Relaxed structures: Sb2Se3

One point defect at a time was put into Sb2Se3: Sb-on-Se antisite (3-fold site); Se-on-Sb antisite (6-fold site). The perfect cell has 40 atoms. Its lattice was held, and the atoms relaxed.

A neutral Sb-on-Se antisite (3-fold site) in Sb2Se3 (Pnma), 40-atom cell, relaxed in PBE+D3(BJ) (VASP):
40
Lattice="0 -7.9785 0 11.6756 0 0 0 3.9892 11.313" pbc="T T T"
Sb 1.782 -4.968 0.528
Sb 1.782 -1.016 0.528
Se 7.345 -4.971 0.576
Se 7.345 -1.013 0.576
Se 11 -4.978 1.497
Se 11 -1.006 1.497
Sb 6.054 -2.992 1.919
Sb 6.097 -6.981 1.961
Se 2.508 -2.992 2.28
Sb 2.752 -6.981 2.401
Se 8.363 -2.992 3.396
Se 8.393 0.997 3.421
Sb 0.094 0.997 3.734
Sb 0.144 -2.992 3.787
Se 5.221 -4.993 4.14
Se 5.221 -0.99 4.14
Se 1.49 -5.01 5.018
Se 1.49 -0.974 5.018
Sb 7.646 -4.973 5.226
Sb 7.646 -1.011 5.226
Sb 4.075 -2.992 6.091
Sb 4.09 0.997 6.105
Se 10.147 -2.992 6.234
Se 10.124 0.997 6.287
Se 6.491 -2.992 7.154
Se 6.504 0.997 7.182
Sb 11.467 -4.998 7.621
Sb 11.467 -0.986 7.621
Se 3.31 -4.983 7.885
Se 3.31 -1.001 7.885
Se 9.129 -1.013 9.026
Se 9.129 3.007 9.026
Sb 5.605 -0.996 9.398
Sb 5.605 2.991 9.398
Se 0.611 0.997 9.648
Se 0.638 -2.992 9.745
Se 4.3 -2.992 10.729
Se 4.307 0.997 10.702
Sb 9.923 -2.992 10.842
Sb 9.907 0.997 10.808

A neutral Se-on-Sb antisite (6-fold site) in Sb2Se3 (Pnma), 40-atom cell, spin-polarized, relaxed in PBE+D3(BJ) (VASP):
40
Lattice="0 -7.9785 0 11.6756 0 0 0 3.9892 11.313" pbc="T T T"
Sb 1.702 -4.973 0.373
Sb 1.692 -1.022 0.396
Se 7.328 -4.972 0.635
Se 7.32 -0.984 0.611
Se 10.973 -5.004 1.442
Se 11.01 -0.958 1.555
Sb 6.079 -6.968 2.016
Sb 6.036 -2.969 1.952
Se 2.498 -6.954 2.237
Se 2.478 -3.007 2.194
Se 8.334 -2.971 3.427
Se 8.369 1.007 3.438
Sb 0.174 -2.957 3.645
Se 0.602 1.125 3.81
Se 5.183 -4.972 4.176
Se 5.177 -0.983 4.187
Se 1.507 -5.006 5.002
Sb 7.598 -4.97 5.238
Se 1.608 -1.333 5.163
Sb 7.605 -0.987 5.25
Sb 4.059 1.042 6.14
Se 10.279 0.954 6.105
Se 10.142 -2.998 6.225
Sb 4.064 -2.922 6.152
Se 6.521 -2.977 7.219
Se 6.474 1.026 7.202
Sb 11.474 -1.046 7.49
Sb 11.363 -5.025 7.594
Se 3.26 -4.962 7.92
Se 3.323 -0.969 7.945
Se 9.106 2.956 9.042
Se 9.151 -0.965 9.053
Sb 5.636 -0.989 9.427
Sb 5.567 3.026 9.419
Se 0.616 -3.019 9.777
Se 0.627 1.025 9.816
Se 4.316 1.006 10.732
Se 4.283 -2.96 10.75
Sb 9.856 -2.979 10.802
Sb 9.889 0.965 10.945
